Relaxed structures from a DFT study of Ce on Si's site in Si3N4 (P63/m)

They can include metastable forms and reference structures, such as a clean host or a free molecule. Learned potentials proposed many of the starting structures, and made any amorphous part.

A periodic cell (CeN96Si71, charge +1, atomic moments summing to 0.7 μB), relaxed in r2SCAN:
168
Lattice="0 13.1731 0 11.4083 6.5866 0 -3.8028 6.5866 -11.6244" pbc="T T T"
N -2.226 8.543 -10.896
N 1.019 11.02 -10.901
N 3.765 10.955 -10.899
Si 5.321 11.604 -10.898
Si -2.189 11.668 -10.9
Si 2.405 12.031 -10.9
N -2.312 13.413 -10.901
N 5.128 13.365 -10.9
Ce 7.529 13.752 -10.901
N 1.336 15.115 -10.901
Si -0.223 15.84 -10.901
N 0.022 17.555 -10.896
N 4.801 17.586 -10.895
N 7.624 17.636 -10.894
N -2.804 17.664 -10.898
Si 1.611 18.244 -10.895
Si -1.309 18.598 -10.896
Si 6.209 18.597 -10.897
N 1.399 19.964 -10.895
N 5.218 21.773 -10.898
Si 3.612 22.406 -10.898
N 6.258 11.294 -9.458
N 7.612 21.963 -9.455
N -1.445 6.396 -9.447
Si -1.463 8.168 -9.417
N 0.1 8.811 -9.411
Si 0.237 10.53 -9.441
N -1.358 11.199 -9.448
N 2.402 12.972 -9.445
Si -2.406 14.334 -9.449
Si 5.055 14.32 -9.369
Si 2.164 14.691 -9.442
N -1.033 15.392 -9.438
N 3.741 15.387 -9.448
Si 4 17.095 -9.446
N 2.42 17.8 -9.438
N 6.169 19.556 -9.445
Si 1.435 20.907 -9.437
Si 6.022 21.274 -9.443
N 2.838 21.895 -9.448
Si 7.82 23.666 -9.432
N 6.575 15.064 -9.344
N 7.589 17.527 -8.096
Si -1.391 5.437 -7.972
N -2.383 8.566 -8
Si 3.609 9.241 -7.989
N 1.026 11.018 -7.986
N 3.8 10.952 -8.008
N 8.612 11.011 -7.987
Si -2.22 11.636 -8.013
Si 5.37 11.652 -7.967
Si 2.435 12.021 -7.984
N -2.394 13.371 -8.004
N 1.351 15.141 -7.987
Si 7.394 15.783 -8.044
Si -0.221 15.863 -7.98
N -0.009 17.58 -7.988
N 4.814 17.57 -7.994
Si 1.588 18.244 -7.983
Si 6.214 18.589 -8.007
N 1.409 19.965 -7.987
N 5.203 21.744 -7.991
N 5.064 13.34 -7.939
N -1.388 11.193 -6.553
N 6.203 19.541 -6.554
N -1.413 6.382 -6.527
Si 1.383 7.742 -6.532
Si -1.583 8.11 -6.527
N 2.792 8.749 -6.544
N 0.007 8.786 -6.532
Si 0.208 10.505 -6.544
Si 7.81 10.494 -6.528
N 6.23 11.208 -6.536
N 2.384 12.968 -6.536
Si 5.174 14.329 -6.52
Si 2.203 14.691 -6.537
N 6.605 15.32 -6.542
N -1.023 15.359 -6.533
N 3.793 15.37 -6.535
Si 4.002 17.082 -6.537
N 2.416 17.784 -6.535
Si 8.993 20.911 -6.549
Si 6.024 21.269 -6.54
N 7.612 21.951 -6.545
N -0.007 4.388 -5.061
Si 1.586 5.063 -5.077
Si -1.387 5.427 -5.072
N 1.408 6.788 -5.083
N 5.178 8.55 -5.095
Si 3.594 9.258 -5.092
N 1.009 11.002 -5.087
N 3.798 10.977 -5.089
N 8.617 10.998 -5.081
Si 5.389 11.658 -5.08
Si 2.415 12.019 -5.09
N 5.205 13.379 -5.07
N 1.376 15.147 -5.085
N 8.989 15.141 -5.077
Si -0.212 15.84 -5.07
Si 7.399 15.833 -5.093
N 4.812 17.587 -5.09
N 7.602 17.555 -5.106
Si 9.191 18.24 -5.101
Si 6.219 18.598 -5.096
N 9.015 19.963 -5.104
Si 8.978 20.911 -3.652
N 2.411 4.609 -3.621
N 6.193 6.378 -3.648
Si 1.385 7.735 -3.63
Si 6.009 8.101 -3.642
N 0.007 8.778 -3.627
N 2.777 8.769 -3.64
N 7.6 8.783 -3.642
Si 0.203 10.494 -3.642
Si 7.808 10.495 -3.63
N 6.223 11.199 -3.629
N 2.385 12.971 -3.637
N 10.005 12.955 -3.615
Si 5.186 14.332 -3.628
Si 2.216 14.699 -3.639
Si 9.828 14.683 -3.63
N -1.004 15.32 -3.625
N 6.597 15.338 -3.63
N 3.807 15.374 -3.634
Si 4.007 17.093 -3.635
N 10.029 17.791 -3.64
Si 1.581 5.05 -2.16
Si 6.237 5.435 -2.195
N 1.403 6.783 -2.173
N 5.154 8.551 -2.193
Si 3.583 9.276 -2.195
N 1.005 11.011 -2.183
N 3.795 10.994 -2.179
N 8.617 10.98 -2.173
Si 5.392 11.658 -2.182
Si 2.411 12.024 -2.195
Si 10.015 12.002 -2.162
N 5.213 13.378 -2.176
N 1.418 15.154 -2.165
N 9.007 15.159 -2.18
Si 7.412 15.828 -2.186
N 7.602 17.54 -2.169
N 4.828 17.606 -2.193
Si 9.173 18.238 -2.207
N 8.868 19.925 -2.232
Si -0.212 2.611 -2.125
N -0.019 4.354 -2.074
Si 8.855 7.734 -0.804
N 10.375 8.479 -0.827
N 3.904 15.398 -0.759
Si 4.04 3.944 -0.737
N 2.444 4.611 -0.726
N 6.206 6.384 -0.733
Si 1.396 7.747 -0.729
Si 5.965 8.103 -0.736
N 0.005 8.79 -0.718
N 2.767 8.806 -0.74
N 7.54 8.802 -0.727
Si 0.214 10.493 -0.739
Si 7.803 10.508 -0.72
N 6.224 11.213 -0.728
N 2.357 12.983 -0.721
N 9.971 12.969 -0.725
Si 5.239 14.321 -0.729
Si 9.824 14.687 -0.728
Si 2.341 14.756 -0.75
N 6.642 15.31 -0.724
N 10.059 17.88 -0.714

A periodic cell (CeN96Si71, charge -3, atomic moments summing to 0.8 μB), relaxed in r2SCAN:
168
Lattice="0 13.1731 0 11.4083 6.5866 0 -3.8028 6.5866 -11.6244" pbc="T T T"
N 7.671 17.927 -10.956
N -2.17 8.518 -10.898
N 1.029 10.951 -10.91
N 3.814 11.001 -10.902
Si 5.402 11.713 -10.896
Si -2.153 11.764 -10.907
Si 2.399 11.991 -10.909
N 5.201 13.444 -10.895
N -2.23 13.503 -10.912
N 1.192 15.041 -10.947
Si -0.287 15.901 -10.927
N -2.784 17.637 -10.897
N 0.008 17.593 -10.902
N 4.868 17.559 -10.922
Si 1.636 18.222 -10.855
Si -1.36 18.656 -10.885
Si 6.209 18.701 -10.899
N 1.437 19.96 -10.891
N 5.204 21.78 -10.89
Si 3.615 22.451 -10.895
Ce 7.12 15.778 -10.733
N -1.334 11.245 -9.458
N 2.297 12.909 -9.454
Si 1.992 14.615 -9.48
N 3.499 15.277 -9.547
N -1.371 6.384 -9.404
Si -1.583 8.126 -9.381
N 0.064 8.776 -9.389
Si 0.215 10.477 -9.439
N 6.228 11.227 -9.445
Si 4.912 14.335 -9.359
Si -2.411 14.365 -9.444
N -1.066 15.448 -9.444
Si 4.22 16.868 -9.368
N 2.479 17.741 -9.441
N 6.143 19.605 -9.421
Si 1.41 20.91 -9.433
Si 6.022 21.309 -9.431
N 2.827 21.92 -9.449
N 7.61 21.99 -9.442
Si 7.823 23.711 -9.44
N 5.679 15.794 -8.98
Si 7.403 15.618 -8.116
Si -1.357 5.45 -7.967
Si 3.61 9.246 -7.995
N 1.025 10.973 -7.976
N 3.79 10.955 -8.001
N 8.631 11.023 -7.979
Si -2.253 11.598 -8.02
Si 5.374 11.642 -7.988
Si 2.409 11.995 -7.991
N 5.08 13.325 -7.961
N -2.4 13.368 -8.02
N 1.27 15.077 -7.986
Si -0.245 15.889 -8.001
N 7.575 17.506 -8.028
N 0.021 17.582 -7.973
Si 1.645 18.22 -8.017
Si 6.223 18.587 -7.988
N 1.463 19.954 -7.98
N 5.205 21.765 -7.973
N -2.209 8.686 -7.862
N 4.694 17.806 -7.915
N 2.388 12.967 -6.552
Si 5.2 14.354 -6.566
Si 2.217 14.698 -6.577
N -1.057 15.369 -6.573
N 3.804 15.398 -6.577
Si 8.976 20.9 -6.568
N -1.376 6.382 -6.501
Si 1.435 7.719 -6.526
Si -1.497 8.121 -6.472
N 2.832 8.735 -6.541
Si 0.215 10.491 -6.531
Si 7.817 10.508 -6.539
N -1.362 11.213 -6.55
N 6.23 11.209 -6.54
N 6.665 15.238 -6.507
Si 3.994 17.132 -6.53
N 2.383 17.751 -6.51
N 6.245 19.563 -6.525
Si 6.03 21.274 -6.532
N 7.611 21.965 -6.541
N 0.098 8.775 -6.431
Si -0.207 15.831 -5.152
N -0.014 4.375 -5.076
Si 1.575 5.045 -5.072
Si -1.383 5.426 -5.067
N 1.438 6.772 -5.068
N 5.189 8.558 -5.083
Si 3.609 9.264 -5.097
N 1.02 11.017 -5.079
N 3.802 10.979 -5.103
N 8.611 11.011 -5.08
Si 5.389 11.671 -5.092
Si 2.424 12.029 -5.097
N 5.18 13.383 -5.092
N 1.385 15.141 -5.122
Si 7.432 15.806 -5.105
N 7.607 17.539 -5.085
N 4.811 17.6 -5.073
Si 9.194 18.227 -5.111
Si 6.235 18.592 -5.095
N 8.997 19.95 -5.121
N 9.038 15.156 -5.04
N -1.007 15.297 -3.755
N 2.78 8.775 -3.658
Si 2.216 14.702 -3.657
N 3.811 15.372 -3.663
Si 8.98 20.896 -3.664
N 2.416 4.605 -3.618
N 6.187 6.373 -3.641
Si 1.391 7.736 -3.631
Si 6.014 8.095 -3.633
N 0.022 8.784 -3.597
N 7.603 8.781 -3.641
Si 0.214 10.505 -3.634
Si 7.806 10.498 -3.632
N 6.222 11.201 -3.641
N 2.404 12.976 -3.649
N 10.005 12.966 -3.616
Si 5.191 14.328 -3.645
Si 9.84 14.694 -3.604
N 6.609 15.319 -3.637
Si 4.008 17.088 -3.633
N 10.034 17.784 -3.647
Si -0.232 2.633 -2.29
N 8.844 19.882 -2.264
N -0.019 4.371 -2.194
Si 1.576 5.057 -2.16
Si 6.228 5.423 -2.193
N 1.408 6.797 -2.171
N 5.134 8.531 -2.201
Si 3.581 9.292 -2.214
N 1.015 11.027 -2.187
N 3.814 10.994 -2.218
N 8.592 11.011 -2.185
Si 5.407 11.66 -2.175
Si 2.432 12.029 -2.194
Si 10.008 12.011 -2.163
N 5.241 13.379 -2.186
N 1.393 15.149 -2.205
N 8.998 15.187 -2.179
Si 7.394 15.825 -2.186
N 7.584 17.528 -2.178
N 4.829 17.584 -2.194
Si 9.166 18.206 -2.207
N 10.167 8.647 -1.133
Si 8.851 7.703 -0.83
N 2.725 8.876 -0.785
N 2.433 12.962 -0.754
N 9.913 13.024 -0.757
N 3.868 15.367 -0.81
Si 4.023 3.901 -0.743
N 2.469 4.654 -0.736
N 6.175 6.364 -0.733
Si 1.387 7.793 -0.743
Si 5.931 8.087 -0.728
N -0.006 8.819 -0.723
N 7.499 8.775 -0.743
Si 0.212 10.539 -0.725
Si 7.81 10.483 -0.714
N 6.224 11.199 -0.723
Si 5.218 14.317 -0.723
Si 2.272 14.695 -0.735
Si 9.813 14.733 -0.725
N 6.627 15.328 -0.717
N 10.031 17.834 -0.736

A periodic cell (CeN48Si35, charge -3, atomic moments summing to 0.8 μB), relaxed in r2SCAN:
84
Lattice="3.8028 -6.5866 5.8122 -7.6055 0 5.8122 -3.8028 -6.5866 -5.8122" pbc="T T T"
N -2.803 -8.758 -2.174
N -6.372 -6.432 -2.197
N -2.312 -4.527 -2.162
Si -3.971 -4.027 -2.074
N -1.042 -11.279 -1.147
N -9.003 -6.82 -0.75
N -1.556 -6.719 -0.755
Si -6.214 -5.479 -0.794
N -1.392 -2.023 -0.752
Si -3.614 -9.279 -0.723
N -5.18 -8.529 -0.726
Si -1.543 -5.007 -0.721
N -4.766 -4.537 -0.628
Ce -0.462 -10.32 0.724
N -7.594 -8.762 0.707
N -2.765 -8.756 0.726
Si -6.013 -8.083 0.726
Si -8.98 -7.716 0.732
Si -1.441 -7.572 0.741
N -6.224 -6.377 0.735
N -3.85 -2.308 0.719
Si -2.257 -1.653 0.713
N 0.075 -8.18 0.769
N -2.362 -4.567 0.753
Si -4.001 -4.003 0.77
Si -2.399 -11.956 1.941
Si -5.384 -11.67 2.16
N -3.843 -10.969 2.169
Si -3.609 -9.279 2.178
N -5.187 -8.531 2.191
N -8.971 -6.823 2.225
N -1.599 -6.728 2.237
Si -6.211 -5.457 2.197
Si -9.138 -5.084 2.186
Si -1.558 -5.021 2.221
N -4.78 -4.498 2.209
N -7.543 -4.393 2.248
N 0.043 -4.392 2.182
Si -7.385 -2.682 2.188
Si 0.217 -2.676 2.182
N -1.384 -2.022 2.179
Si 1.459 -5.406 2.255
N -0.953 -11.394 2.562
Si -7.769 -10.536 3.532
N -6.165 -11.186 3.605
N -0.044 -8.867 3.604
N -2.794 -8.783 3.627
Si 1.54 -8.114 3.604
Si -1.392 -7.765 3.613
N 1.244 -6.441 3.612
Si -3.986 -3.903 3.607
N -6.57 -2.169 3.635
N -3.801 -2.215 3.574
Si -2.229 -1.492 3.617
Si -5.156 -1.155 3.613
N -7.605 -8.799 3.713
Si -6.012 -8.111 3.675
Si -8.999 -7.755 3.676
N -6.188 -6.385 3.673
N -2.412 -4.573 3.651
N -3.747 -10.984 5.041
N -4.797 -4.333 5.03
Si -5.336 -11.674 5.08
Si -3.58 -9.286 5.085
N -5.141 -8.535 5.107
N -1.453 -6.826 5.077
Si -6.147 -5.387 5.104
Si -1.6 -5.091 5.082
N -7.545 -4.38 5.13
N -0.062 -4.386 5.059
Si -7.388 -2.655 5.082
Si 1.379 -5.375 5.286
N -6.013 -11.304 6.54
N -2.775 -8.792 6.541
Si -1.364 -7.774 6.526
N 1.204 -6.604 6.522
N -2.442 -4.639 6.522
Si -3.992 -3.887 6.483
N -6.594 -2.136 6.541
Si -5.918 -7.927 6.557
N -5.877 -6.219 6.554
N -4.801 -4.311 7.904
N -5.144 -8.541 7.991
N -1.446 -6.815 7.966

A periodic cell (CeN48Si35, charge -3, atomic moments summing to 0.9 μB), relaxed in r2SCAN:
84
Lattice="3.8028 -6.5866 5.8122 -7.6055 0 5.8122 -3.8028 -6.5866 -5.8122" pbc="T T T"
N -2.815 -8.733 -2.186
Si -1.396 -7.734 -2.086
N -6.399 -6.485 -2.089
N -2.332 -4.598 -2.148
Si -3.973 -4.052 -2.037
N -1.205 -11.129 -1.085
Si -3.654 -9.308 -0.782
N -5.225 -8.581 -0.737
N -9.006 -6.817 -0.743
N -1.56 -6.761 -0.671
Si -6.215 -5.467 -0.7
Si -1.556 -5.066 -0.687
N -1.359 -1.942 -0.746
N -4.77 -4.513 -0.581
N -2.872 -8.777 0.623
N 0.124 -8.177 0.642
N -7.591 -8.773 0.711
Si -5.998 -8.12 0.746
Si -8.964 -7.718 0.742
N -2.354 -4.47 0.744
N -3.806 -2.189 0.722
Si -2.215 -1.515 0.706
Ce -0.476 -10.248 0.829
N -6.199 -6.405 0.769
Si -3.979 -3.903 0.782
Si -1.457 -7.69 0.933
Si -5.406 -11.661 2.157
N -3.819 -11.005 2.152
Si -3.528 -9.281 2.164
N -5.172 -8.582 2.196
N -8.963 -6.828 2.237
N -1.563 -6.579 2.235
Si -6.187 -5.454 2.209
Si -9.136 -5.098 2.198
Si -1.561 -4.917 2.213
N -7.538 -4.406 2.247
N -4.782 -4.446 2.203
N 0.057 -4.328 2.183
Si -7.37 -2.695 2.189
Si 0.229 -2.617 2.17
N -1.38 -1.945 2.178
Si -2.502 -12.109 2.265
N -1.087 -11.356 2.626
Si -1.41 -7.951 3.303
N 1.284 -6.468 3.539
N -6.206 -11.205 3.626
Si -7.814 -10.514 3.582
N 0.031 -8.925 3.645
Si 1.565 -8.167 3.585
Si -4.003 -3.891 3.621
N -6.576 -2.174 3.637
N -3.837 -2.207 3.567
Si -2.259 -1.56 3.642
Si -5.183 -1.146 3.608
N -7.607 -8.79 3.692
N -2.86 -8.804 3.678
Si -6.002 -8.126 3.673
N -6.16 -6.387 3.67
N -2.411 -4.498 3.66
N -1.437 -6.87 4.993
Si 1.286 -5.495 4.998
N -4.81 -4.329 5.041
Si -5.361 -11.673 5.104
N -3.761 -10.999 5.076
Si -3.595 -9.289 5.113
N -5.139 -8.545 5.111
Si -6.163 -5.385 5.092
Si -1.628 -5.164 5.053
N -7.564 -4.38 5.123
N -0.074 -4.437 5.055
Si -7.386 -2.654 5.086
Si -5.897 -7.924 6.536
Si -1.393 -7.743 6.463
N 1.382 -6.382 6.528
N -5.881 -6.211 6.541
N -2.446 -4.659 6.51
Si -3.99 -3.898 6.493
N -6.585 -2.123 6.532
N -6.043 -11.29 6.565
N -2.759 -8.808 6.553
N -4.786 -4.328 7.926
N -5.119 -8.54 7.978
N -1.434 -6.803 7.953
Si -6.159 -5.375 8.004

A periodic cell (CeN48Si35, charge +2, net moment 2 μB), relaxed in HSE06:
84
Lattice="3.8028 -6.5866 5.8122 -7.6055 0 5.8122 -3.8028 -6.5866 -5.8122" pbc="T T T"
N -2.8 -8.744 -2.179
N -2.355 -4.537 -2.199
N -6.345 -6.403 -2.134
N -1.039 -11.256 -0.828
Si -3.619 -9.245 -0.733
N -5.187 -8.528 -0.73
N -9.062 -6.742 -0.706
N -1.472 -6.737 -0.736
Si -6.174 -5.43 -0.721
Si -1.582 -5.003 -0.731
N -4.756 -4.448 -0.743
N -1.362 -1.872 -0.733
Ce -0.086 -12.559 0.701
N -2.813 -8.748 0.721
N 0.034 -8.485 0.721
Si -6 -8.088 0.733
Si -8.913 -7.724 0.732
Si -1.538 -7.632 0.72
N -6.201 -6.371 0.736
N -2.392 -4.532 0.723
Si -4.008 -3.919 0.709
N -3.845 -2.198 0.685
Si -2.285 -1.557 0.714
N -7.588 -8.777 0.753
Si -2.539 -12.016 2.245
Si -5.427 -11.628 2.176
N -3.847 -10.939 2.17
Si -3.613 -9.238 2.185
N -5.198 -8.54 2.194
N -9.056 -6.755 2.183
N -1.47 -6.741 2.171
Si -6.165 -5.431 2.184
Si 1.378 -5.397 2.177
Si -9.063 -4.98 2.2
Si -1.595 -5.011 2.18
N -4.78 -4.417 2.17
N 0.002 -4.353 2.161
N -7.497 -4.348 2.214
Si 0.209 -2.65 2.181
Si -7.336 -2.64 2.186
N -1.357 -1.865 2.159
N -1.008 -11.283 2.267
N -0.021 -8.816 3.488
Si -0.2 -10.56 3.565
N -2.769 -8.739 3.609
Si 1.563 -8.107 3.588
Si -1.376 -7.723 3.603
N -6.209 -6.376 3.638
N 1.249 -6.412 3.57
N -2.428 -4.569 3.628
Si -4.015 -3.889 3.626
N -3.815 -2.181 3.62
N -6.573 -2.123 3.645
Si -2.238 -1.502 3.645
Si -5.169 -1.112 3.631
N -6.202 -11.162 3.651
Si -7.828 -10.534 3.69
Si -6.024 -8.101 3.651
Si -9.013 -7.723 3.651
N -7.633 -8.781 3.767
Si 1.251 -5.435 5.009
Si -5.266 -11.561 5.064
N -3.7 -10.929 5.064
Si -3.537 -9.226 5.071
N -5.136 -8.546 5.075
N -1.393 -6.776 5.062
Si -6.215 -5.394 5.064
Si -1.63 -5.053 5.078
N -7.59 -4.352 5.1
N -4.828 -4.37 5.078
N -0.056 -4.359 5.078
Si -7.387 -2.645 5.073
N -6.051 -11.169 6.542
N -2.777 -8.716 6.534
Si -5.847 -8.033 6.531
Si -1.391 -7.701 6.527
N 1.336 -6.382 6.531
N -6.144 -6.34 6.523
N -2.454 -4.622 6.533
Si -4.02 -3.91 6.544
N -6.618 -2.05 6.538
N -5.128 -8.534 7.993
N -1.398 -6.761 7.985
N -4.82 -4.384 7.999

A periodic cell (CeN48Si35, charge +1, net moment 1 μB), relaxed in HSE06:
84
Lattice="3.8028 -6.5866 5.8122 -7.6055 0 5.8122 -3.8028 -6.5866 -5.8122" pbc="T T T"
N -2.8 -8.738 -2.176
N -2.354 -4.552 -2.194
N -6.354 -6.398 -2.127
N -1.038 -11.269 -0.837
Si -3.61 -9.227 -0.719
N -5.189 -8.52 -0.729
N -1.443 -6.751 -0.729
N -9.058 -6.748 -0.715
Si -6.179 -5.418 -0.717
Si -1.574 -5.029 -0.726
N -4.752 -4.454 -0.738
N -1.36 -1.858 -0.731
Ce -0.065 -12.537 0.7
N -7.588 -8.77 0.74
N -2.813 -8.722 0.724
N 0.01 -8.676 0.72
Si -6.002 -8.079 0.735
Si -8.916 -7.72 0.731
Si -1.408 -7.708 0.723
N -6.209 -6.361 0.74
N -2.386 -4.536 0.723
Si -3.999 -3.92 0.708
N -3.842 -2.195 0.695
Si -2.283 -1.548 0.714
Si -5.425 -11.621 2.176
N -3.847 -10.927 2.171
Si -3.607 -9.216 2.175
N -5.201 -8.534 2.192
N -9.05 -6.76 2.187
N -1.445 -6.756 2.17
Si -6.168 -5.418 2.19
Si 1.387 -5.402 2.158
Si -9.058 -4.988 2.203
Si -1.585 -5.037 2.175
N -4.774 -4.415 2.168
N -7.499 -4.335 2.215
N 0.004 -4.349 2.165
Si -7.371 -2.617 2.176
Si 0.21 -2.65 2.185
N -1.352 -1.85 2.16
Si -2.543 -12.009 2.25
N -1.007 -11.299 2.281
N -0.026 -8.819 3.531
Si -0.194 -10.558 3.569
N -2.782 -8.724 3.615
Si 1.554 -8.107 3.584
Si -1.375 -7.722 3.603
N -6.203 -6.366 3.638
N 1.25 -6.41 3.564
N -2.423 -4.574 3.623
Si -4.008 -3.888 3.622
N -3.814 -2.179 3.611
N -6.588 -2.11 3.636
Si -2.238 -1.496 3.646
Si -5.174 -1.114 3.624
N -6.203 -11.167 3.653
Si -7.827 -10.523 3.691
N -7.633 -8.78 3.734
Si -6.03 -8.097 3.653
Si -9.004 -7.722 3.658
Si 1.248 -5.43 4.997
Si -5.263 -11.565 5.065
N -3.703 -10.915 5.062
Si -3.57 -9.201 5.075
N -5.168 -8.542 5.083
N -1.391 -6.771 5.066
Si -6.206 -5.395 5.078
Si -1.625 -5.048 5.077
N -4.824 -4.353 5.072
N -7.589 -4.347 5.096
N -0.054 -4.347 5.079
Si -7.391 -2.643 5.07
N -6.034 -11.206 6.543
N -2.787 -8.705 6.533
Si -5.993 -8.057 6.529
Si -1.394 -7.702 6.525
N 1.343 -6.371 6.53
N -6.119 -6.32 6.52
N -2.452 -4.616 6.532
Si -4.021 -3.905 6.544
N -6.619 -2.048 6.537
N -5.164 -8.533 7.981
N -1.396 -6.757 7.981
N -4.818 -4.373 8.001

A periodic cell (CeN48Si35), relaxed in HSE06:
84
Lattice="3.8028 -6.5866 5.8122 -7.6055 0 5.8122 -3.8028 -6.5866 -5.8122" pbc="T T T"
N -2.785 -8.753 -2.173
N -2.41 -4.581 -2.191
N -6.297 -6.466 -2.104
Si -4.037 -3.962 -2.053
N -1.23 -11.086 -1.084
Si -3.572 -9.296 -0.728
N -5.145 -8.565 -0.702
N -8.977 -6.82 -0.746
N -1.486 -6.736 -0.743
Si -6.201 -5.459 -0.696
Si -1.584 -5.013 -0.729
N -1.377 -1.951 -0.746
N -4.782 -4.471 -0.607
Ce -0.379 -10.467 0.737
N -7.586 -8.781 0.717
N -2.685 -8.843 0.733
N 0.056 -8.419 0.742
Si -5.999 -8.113 0.739
Si -8.963 -7.733 0.727
Si -1.41 -7.604 0.735
N -2.382 -4.557 0.744
N -3.784 -2.184 0.723
Si -2.191 -1.503 0.723
N -6.196 -6.397 0.758
Si -3.98 -3.905 0.781
N -3.869 -10.995 2.165
Si -3.582 -9.293 2.193
N -5.159 -8.56 2.186
N -8.968 -6.819 2.206
N -1.505 -6.739 2.211
Si -6.19 -5.445 2.196
Si 1.397 -5.403 2.162
Si -9.115 -5.094 2.202
Si -1.576 -5.019 2.201
N -7.544 -4.39 2.228
N -4.792 -4.431 2.196
N 0.019 -4.368 2.191
Si -7.373 -2.677 2.183
Si 0.226 -2.652 2.178
N -1.361 -1.954 2.183
Si -2.554 -12.095 2.275
N -1.234 -11.098 2.543
Si -7.832 -10.515 3.52
N 1.278 -6.46 3.544
N -6.242 -11.223 3.633
N -2.792 -8.755 3.633
N -0.033 -8.836 3.607
Si 1.564 -8.158 3.594
Si -5.999 -8.115 3.648
Si -1.39 -7.744 3.623
N -6.185 -6.39 3.647
N -2.419 -4.584 3.645
Si -4.003 -3.909 3.621
N -6.574 -2.158 3.629
N -3.79 -2.218 3.605
Si -5.155 -1.168 3.621
N -7.598 -8.803 3.683
Si -8.983 -7.745 3.655
Si -2.204 -1.565 3.656
N -3.746 -10.98 5.039
Si 1.259 -5.508 4.988
N -4.826 -4.364 5.039
Si -5.319 -11.689 5.057
Si -3.575 -9.269 5.086
N -5.153 -8.553 5.093
N -1.402 -6.802 5.081
Si -6.206 -5.389 5.063
Si -1.626 -5.08 5.089
N -7.593 -4.363 5.088
N -0.053 -4.41 5.094
Si -7.386 -2.644 5.079
N -6.021 -11.304 6.536
N -2.767 -8.773 6.538
Si -5.931 -7.98 6.532
Si -1.372 -7.751 6.532
N -6.062 -6.277 6.511
N 1.435 -6.347 6.536
N -2.465 -4.647 6.525
Si -4.018 -3.899 6.479
N -6.584 -2.141 6.535
N -4.822 -4.379 7.899
N -5.153 -8.555 7.974
N -1.394 -6.8 7.98
Si -1.641 -5.084 7.979

A periodic cell (CeN48Si35, charge -1, net moment 1 μB), relaxed in HSE06:
84
Lattice="3.8028 -6.5866 5.8122 -7.6055 0 5.8122 -3.8028 -6.5866 -5.8122" pbc="T T T"
N -2.798 -8.737 -2.174
N -2.399 -4.576 -2.192
N -6.317 -6.483 -2.101
Si -4.038 -3.971 -2.055
N -1.303 -11.077 -1.172
N -8.97 -6.826 -0.754
Si -3.572 -9.299 -0.725
N -5.151 -8.569 -0.705
N -1.499 -6.732 -0.744
Si -6.185 -5.458 -0.708
Si -1.582 -5.014 -0.73
N -1.376 -1.948 -0.745
N -4.759 -4.489 -0.592
Ce -0.368 -10.523 0.723
N -7.585 -8.776 0.707
N -2.712 -8.818 0.732
Si -5.997 -8.111 0.738
Si -8.961 -7.725 0.727
Si -1.404 -7.608 0.738
N -2.367 -4.546 0.748
N -3.783 -2.185 0.729
Si -2.193 -1.492 0.721
N 0.057 -8.37 0.761
N -6.191 -6.395 0.756
Si -3.968 -3.906 0.784
N -3.884 -10.995 2.157
Si -3.583 -9.294 2.187
N -5.166 -8.563 2.189
N -8.958 -6.823 2.213
N -1.527 -6.735 2.218
Si -6.181 -5.448 2.198
Si 1.413 -5.4 2.17
Si -9.096 -5.094 2.201
Si -1.568 -5.021 2.203
N -4.779 -4.44 2.194
N 0.026 -4.366 2.195
Si -7.374 -2.678 2.186
Si 0.227 -2.65 2.179
N -1.362 -1.954 2.179
Si -2.557 -12.086 2.282
N -7.522 -4.389 2.252
N -1.281 -11.096 2.611
Si -7.84 -10.517 3.521
N 1.249 -6.477 3.532
N -6.244 -11.228 3.638
N -0.038 -8.84 3.635
N -2.802 -8.741 3.631
Si 1.554 -8.167 3.591
Si -1.39 -7.747 3.621
N -2.417 -4.583 3.645
Si -3.999 -3.911 3.616
N -6.571 -2.157 3.632
N -3.792 -2.224 3.594
Si -5.153 -1.17 3.618
N -7.601 -8.802 3.68
Si -6.005 -8.12 3.654
Si -8.984 -7.748 3.661
N -6.174 -6.392 3.651
Si -2.207 -1.57 3.654
N -3.722 -10.977 5.015
Si 1.245 -5.506 4.973
N -4.826 -4.355 5.031
Si -5.297 -11.689 5.058
Si -3.576 -9.267 5.082
N -5.152 -8.552 5.096
N -1.414 -6.805 5.083
Si -6.198 -5.39 5.068
Si -1.633 -5.083 5.091
N -7.589 -4.364 5.096
N -0.072 -4.411 5.098
Si -7.387 -2.644 5.079
N -5.938 -11.317 6.536
N -2.766 -8.779 6.539
Si -5.948 -7.979 6.537
Si -1.373 -7.755 6.531
N -6.022 -6.265 6.513
N 1.424 -6.343 6.533
N -2.474 -4.652 6.524
Si -4.016 -3.893 6.471
N -6.585 -2.134 6.535
N -4.815 -4.367 7.882
N -5.146 -8.551 7.978
N -1.405 -6.804 7.977
Si -1.65 -5.085 7.982
